Relaxed structures: AgAl3

Films of AgAl3 with (100) faces were cut to different thicknesses. Each has the bulk's composition, and bare surfaces. Indices refer to the conventional cell of the ordered crystal (P4/nmm). On the cubic axes of the simpler crystal in which Al and Ag aren't told apart, (100) is of the type {110}. The in-plane lattice was held at the bulk's, and all atoms relaxed.

AgAl3 (P4/nmm), relaxed in r2SCAN+D4:
{"group": "P4/nmm", "origin": 2, "cell": {"a": 2.849, "c": 15.839}, "sites": [["Ag", "2c", 0.25, 0.25, 0.8099], ["Al", "2c", 0.25, 0.25, 0.0628], ["Al", "2c", 0.25, 0.25, 0.3146], ["Al", "2c", 0.25, 0.25, 0.562]]}

The (100) surface of AgAl3 (P4/nmm), 5.7 Å film, relaxed in r2SCAN:
16
Lattice="2.8605 0 0 0 15.9091 0 0 0 17.3096" pbc="T T F"
Al 1.43 0.164 6.293
Al 1.43 7.572 6.519
Ag 0 13.722 6.693
Al 0 5.327 7.004
Ag 1.43 3.081 7.271
Al 1.43 11.675 7.691
Al 0 9.257 8.188
Al 0 1.175 8.472
Al 1.43 14.734 8.838
Al 1.43 6.652 9.122
Al 0 4.234 9.618
Ag 0 12.828 10.039
Al 1.43 10.582 10.305
Ag 1.43 2.187 10.617
Al 0 8.337 10.79
Al 0 15.745 11.016

The (100) surface of AgAl3 (P4/nmm), 5.7 Å film, relaxed in PBEsol:
16
Lattice="2.873 0 0 0 15.7683 0 0 0 17.3096" pbc="T T F"
Al 1.437 0.279 6.216
Al 1.437 7.468 6.566
Ag 0 13.732 6.639
Al 0 5.221 7.018
Ag 1.437 2.988 7.229
Al 1.437 11.69 7.651
Al 0 9.263 8.138
Al 0 1.16 8.507
Al 1.437 14.608 8.802
Al 1.437 6.505 9.172
Al 0 4.078 9.659
Ag 0 12.781 10.08
Al 1.437 10.547 10.291
Ag 1.437 2.036 10.67
Al 0 8.3 10.744
Al 0 15.49 11.094

The (100) surface of AgAl3 (P4/nmm), 5.7 Å film, relaxed in r2SCAN+D4:
16
Lattice="2.8488 0 0 0 15.8387 0 0 0 17.3096" pbc="T T F"
Al 1.424 0.177 6.293
Al 1.424 7.551 6.512
Ag 0 13.667 6.688
Al 0 5.302 6.995
Ag 1.424 3.056 7.25
Al 1.424 11.629 7.706
Al 0 9.215 8.2
Al 0 1.173 8.48
Al 1.424 14.666 8.83
Al 1.424 6.623 9.11
Al 0 4.209 9.603
Ag 0 12.782 10.059
Al 1.424 10.536 10.315
Ag 1.424 2.172 10.621
Al 0 8.288 10.798
Al 0 15.662 11.017

The (100) surface of AgAl3 (P4/nmm), 7.2 Å film, relaxed in r2SCAN:
20
Lattice="2.8605 0 0 0 15.9091 0 0 0 18.7461" pbc="T T F"
Ag 1.43 3.039 6.535
Al 1.43 6.991 6.588
Al 1.43 10.797 6.609
Al 1.43 14.972 6.681
Ag 0 12.879 7.798
Al 0 1.104 7.888
Al 0 4.953 7.866
Al 0 8.918 7.998
Ag 1.43 3.039 9.373
Al 1.43 6.908 9.373
Al 1.43 10.953 9.373
Al 1.43 14.879 9.373
Al 0 8.918 10.748
Al 0 1.104 10.858
Al 0 4.953 10.88
Ag 0 12.879 10.948
Al 1.43 10.797 12.137
Al 1.43 14.972 12.066
Ag 1.43 3.039 12.211
Al 1.43 6.991 12.158

The (100) surface of AgAl3 (P4/nmm), 7.2 Å film, relaxed in PBEsol:
20
Lattice="2.873 0 0 0 15.7683 0 0 0 18.7461" pbc="T T F"
Ag 1.437 3.004 6.526
Al 1.437 6.95 6.541
Al 1.437 10.694 6.573
Al 1.437 14.836 6.678
Al 0 4.891 7.825
Ag 0 12.753 7.791
Al 0 1.133 7.889
Al 0 8.838 8.005
Ag 1.437 3.034 9.373
Al 1.437 6.82 9.373
Al 1.437 10.882 9.373
Al 1.437 14.711 9.373
Al 0 8.838 10.741
Al 0 1.133 10.858
Al 0 4.891 10.921
Ag 0 12.753 10.955
Al 1.437 14.836 12.068
Ag 1.437 3.004 12.22
Al 1.437 6.95 12.205
Al 1.437 10.694 12.173

The (100) surface of AgAl3 (P4/nmm), 7.2 Å film, relaxed in r2SCAN+D4:
20
Lattice="2.8488 0 0 0 15.8387 0 0 0 18.7461" pbc="T T F"
Ag 1.424 3.026 6.534
Al 1.424 6.961 6.585
Al 1.424 10.746 6.608
Al 1.424 14.908 6.68
Ag 0 12.823 7.808
Al 0 1.098 7.894
Al 0 4.933 7.872
Al 0 8.875 8.001
Ag 1.424 3.026 9.373
Al 1.424 6.876 9.373
Al 1.424 10.903 9.373
Al 1.424 14.816 9.373
Al 0 8.875 10.745
Al 0 1.098 10.852
Al 0 4.933 10.874
Ag 0 12.823 10.938
Al 1.424 10.746 12.138
Al 1.424 14.908 12.067
Ag 1.424 3.026 12.212
Al 1.424 6.961 12.161

The (100) surface of AgAl3 (P4/nmm), 8.6 Å film, relaxed in r2SCAN:
24
Lattice="2.8605 0 0 0 15.9091 0 0 0 20.1826" pbc="T T F"
Ag 1.43 3.055 6.545
Al 1.43 10.817 6.62
Al 1.43 15.125 6.64
Al 1.43 6.808 6.705
Ag 0 12.96 7.625
Al 0 1.19 7.88
Al 0 8.876 7.91
Al 0 4.824 7.982
Al 1.43 10.945 9.328
Al 1.43 6.925 9.431
Al 1.43 14.937 9.368
Ag 1.43 2.99 9.576
Ag 0 12.919 10.606
Al 0 0.972 10.814
Al 0 8.984 10.752
Al 0 4.964 10.855
Al 1.43 11.085 12.201
Al 1.43 7.033 12.273
Al 1.43 14.719 12.303
Ag 1.43 2.949 12.557
Al 0 0.785 13.543
Al 0 9.101 13.478
Al 0 5.092 13.563
Ag 0 12.854 13.638

The (100) surface of AgAl3 (P4/nmm), 8.6 Å film, relaxed in PBEsol:
24
Lattice="2.873 0 0 0 15.7683 0 0 0 20.1826" pbc="T T F"
Ag 1.437 3.033 6.504
Al 1.437 10.768 6.592
Al 1.437 15.014 6.612
Al 1.437 6.748 6.688
Ag 0 12.879 7.634
Al 0 1.218 7.853
Al 0 8.818 7.902
Al 0 4.738 7.967
Al 1.437 10.901 9.309
Al 1.437 6.845 9.431
Al 1.437 14.805 9.356
Ag 1.437 2.949 9.571
Ag 0 12.819 10.612
Al 0 0.963 10.827
Al 0 8.923 10.752
Al 0 4.867 10.874
Al 1.437 11.03 12.215
Al 1.437 6.95 12.281
Al 1.437 14.551 12.329
Ag 1.437 2.89 12.549
Al 0 9.021 13.495
Al 0 0.754 13.571
Al 0 5 13.591
Ag 0 12.735 13.679

The (100) surface of AgAl3 (P4/nmm), 8.6 Å film, relaxed in r2SCAN+D4:
24
Lattice="2.8488 0 0 0 15.8387 0 0 0 20.1826" pbc="T T F"
Ag 1.424 3.041 6.545
Al 1.424 10.768 6.62
Al 1.424 15.066 6.642
Al 1.424 6.772 6.713
Ag 0 12.907 7.635
Al 0 1.189 7.894
Al 0 8.836 7.918
Al 0 4.798 7.994
Al 1.424 10.897 9.323
Al 1.424 6.892 9.434
Al 1.424 14.874 9.365
Ag 1.424 2.975 9.58
Ag 0 12.863 10.602
Al 0 8.947 10.749
Al 0 0.965 10.818
Al 0 4.941 10.86
Al 1.424 11.041 12.188
Al 1.424 7.003 12.265
Al 1.424 14.65 12.289
Ag 1.424 2.932 12.548
Al 0 0.773 13.541
Al 0 9.067 13.469
Al 0 5.071 13.563
Ag 0 12.798 13.638

The (100) surface of AgAl3 (P4/nmm), 10.1 Å film, relaxed in r2SCAN:
28
Lattice="2.8605 0 0 0 15.9091 0 0 0 21.6191" pbc="T T F"
Ag 1.43 2.973 6.523
Al 1.43 10.871 6.62
Al 1.43 15.049 6.589
Al 1.43 6.918 6.666
Ag 0 12.94 7.749
Al 0 4.88 7.84
Al 0 1.086 7.926
Al 0 8.941 7.935
Ag 1.43 3.022 9.419
Al 1.43 6.934 9.391
Al 1.43 10.961 9.388
Al 1.43 14.876 9.367
Al 0 0.981 10.81
Al 0 5.003 10.81
Al 0 8.932 10.81
Ag 0 12.903 10.81
Ag 1.43 3.022 12.2
Al 1.43 6.934 12.228
Al 1.43 10.961 12.231
Al 1.43 14.876 12.252
Al 0 1.086 13.693
Al 0 8.941 13.684
Al 0 4.88 13.779
Ag 0 12.94 13.87
Al 1.43 6.918 14.953
Al 1.43 10.871 14.999
Al 1.43 15.049 15.03
Ag 1.43 2.973 15.096

The (100) surface of AgAl3 (P4/nmm), 10.1 Å film, relaxed in PBEsol:
28
Lattice="2.873 0 0 0 15.7683 0 0 0 21.6191" pbc="T T F"
Ag 1.437 2.913 6.496
Al 1.437 6.85 6.643
Al 1.437 10.791 6.598
Al 1.437 14.927 6.589
Ag 0 12.834 7.745
Al 0 4.786 7.799
Al 0 1.111 7.944
Al 0 8.865 7.926
Ag 1.437 3.007 9.417
Al 1.437 6.854 9.379
Al 1.437 10.904 9.376
Al 1.437 14.718 9.366
Al 0 1 10.81
Al 0 4.931 10.81
Al 0 8.867 10.81
Ag 0 12.798 10.81
Ag 1.437 3.007 12.202
Al 1.437 6.854 12.24
Al 1.437 10.904 12.244
Al 1.437 14.718 12.253
Al 0 1.111 13.675
Al 0 8.865 13.693
Al 0 4.786 13.821
Ag 0 12.834 13.874
Al 1.437 6.85 14.977
Al 1.437 10.791 15.021
Al 1.437 14.927 15.03
Ag 1.437 2.913 15.123

The (100) surface of AgAl3 (P4/nmm), 10.1 Å film, relaxed in r2SCAN+D4:
28
Lattice="2.8488 0 0 0 15.8387 0 0 0 21.6191" pbc="T T F"
Ag 1.424 2.958 6.524
Al 1.424 10.824 6.623
Al 1.424 14.985 6.589
Al 1.424 6.885 6.675
Ag 0 12.886 7.765
Al 0 1.08 7.932
Al 0 4.855 7.854
Al 0 8.903 7.947
Ag 1.424 3.003 9.422
Al 1.424 6.902 9.396
Al 1.424 10.917 9.39
Al 1.424 14.814 9.367
Al 0 0.971 10.81
Al 0 4.978 10.81
Al 0 8.895 10.81
Ag 0 12.851 10.81
Ag 1.424 3.003 12.197
Al 1.424 6.902 12.223
Al 1.424 10.917 12.229
Al 1.424 14.814 12.252
Al 0 1.08 13.687
Al 0 8.903 13.672
Al 0 4.855 13.766
Ag 0 12.886 13.854
Al 1.424 6.885 14.944
Al 1.424 10.824 14.996
Al 1.424 14.985 15.031
Ag 1.424 2.958 15.095
